Relaxed structures: LiC

In LiC, a fraction x of the Li atoms was replaced by Na. Every composition used one cell of 8 atoms with 4 of these sites, and the atoms and the lattice relaxed.

NaLi3C4 (Pmm2), relaxed in PBE (VASP):
{"group": "Pmm2", "cell": {"a": 3.813, "b": 4.979, "c": 5.684}, "sites": [["C", "2g", 0, 0.1264, 0.9734], ["C", "2h", 0.5, 0.3732, 0.5198], ["Li", "1b", 0, 0.5, 0.7647], ["Li", "1c", 0.5, 0, 0.2645], ["Li", "1c", 0.5, 0, 0.7375], ["Na", "1b", 0, 0.5, 0.247]]}

NaC (Immm), relaxed in PBE (VASP):
{"group": "Immm", "cell": {"a": 4.177, "b": 5.432, "c": 6.372}, "sites": [["C", "4g", 0, 0.1163, 0], ["Na", "4j", 0, 0.5, 0.2449]]}
